Relaxed structures: Cd3Hg2Zn2Te7

Biaxial strain was applied to Cd3Hg2Zn2Te7 in the (0001) plane. Positive strain is tensile. Indices refer to the conventional cell of the ordered crystal (R3m). The atoms and the rest of the lattice relaxed, so that the only stress is the imposed one.

Cd3Hg2Zn2Te7 (R3m), +0.75% biaxial strain in the (0001) plane, relaxed in PBE (VASP):
{"group": "R3m", "cell": {"a": 4.635, "c": 78.619}, "sites": [["Cd", "3a", 0, 0, 0.1459], ["Cd", "3a", 0, 0, 0.4301], ["Cd", "3a", 0, 0, 0.9985], ["Hg", "3a", 0, 0, 0.2828], ["Hg", "3a", 0, 0, 0.7144], ["Te", "3a", 0, 0, 0.0349], ["Te", "3a", 0, 0, 0.1823], ["Te", "3a", 0, 0, 0.3193], ["Te", "3a", 0, 0, 0.4665], ["Te", "3a", 0, 0, 0.6033], ["Te", "3a", 0, 0, 0.7509], ["Te", "3a", 0, 0, 0.8929], ["Zn", "3a", 0, 0, 0.5693], ["Zn", "3a", 0, 0, 0.8588]]}

Cd3Hg2Zn2Te7 (R3m), +1.5% biaxial strain in the (0001) plane, relaxed in PBE (VASP):
{"group": "R3m", "cell": {"a": 4.669, "c": 78.206}, "sites": [["Cd", "3a", 0, 0, 0.0016], ["Cd", "3a", 0, 0, 0.57], ["Cd", "3a", 0, 0, 0.8543], ["Hg", "3a", 0, 0, 0.2857], ["Hg", "3a", 0, 0, 0.7173], ["Te", "3a", 0, 0, 0.107], ["Te", "3a", 0, 0, 0.249], ["Te", "3a", 0, 0, 0.3965], ["Te", "3a", 0, 0, 0.5334], ["Te", "3a", 0, 0, 0.6806], ["Te", "3a", 0, 0, 0.8177], ["Te", "3a", 0, 0, 0.965], ["Zn", "3a", 0, 0, 0.1413], ["Zn", "3a", 0, 0, 0.4307]]}

Cd3Hg2Zn2Te7 (R3m), +2.25% biaxial strain in the (0001) plane, relaxed in PBE (VASP):
{"group": "R3m", "cell": {"a": 4.704, "c": 77.797}, "sites": [["Cd", "3a", 0, 0, 0.1455], ["Cd", "3a", 0, 0, 0.4299], ["Cd", "3a", 0, 0, 0.9983], ["Hg", "3a", 0, 0, 0.2826], ["Hg", "3a", 0, 0, 0.7142], ["Te", "3a", 0, 0, 0.0351], ["Te", "3a", 0, 0, 0.1824], ["Te", "3a", 0, 0, 0.3196], ["Te", "3a", 0, 0, 0.4667], ["Te", "3a", 0, 0, 0.6036], ["Te", "3a", 0, 0, 0.7511], ["Te", "3a", 0, 0, 0.8931], ["Zn", "3a", 0, 0, 0.5693], ["Zn", "3a", 0, 0, 0.8586]]}

Cd3Hg2Zn2Te7 (R3m), +2.25% biaxial strain in the (0001) plane, other dimensions held, relaxed in PBE (VASP):
{"group": "R3m", "cell": {"a": 4.704, "c": 79.034}, "sites": [["Cd", "3a", 0, 0, 0.1457], ["Cd", "3a", 0, 0, 0.43], ["Cd", "3a", 0, 0, 0.9984], ["Hg", "3a", 0, 0, 0.2828], ["Hg", "3a", 0, 0, 0.7143], ["Te", "3a", 0, 0, 0.035], ["Te", "3a", 0, 0, 0.1822], ["Te", "3a", 0, 0, 0.3194], ["Te", "3a", 0, 0, 0.4665], ["Te", "3a", 0, 0, 0.6035], ["Te", "3a", 0, 0, 0.7509], ["Te", "3a", 0, 0, 0.893], ["Zn", "3a", 0, 0, 0.5694], ["Zn", "3a", 0, 0, 0.8588]]}
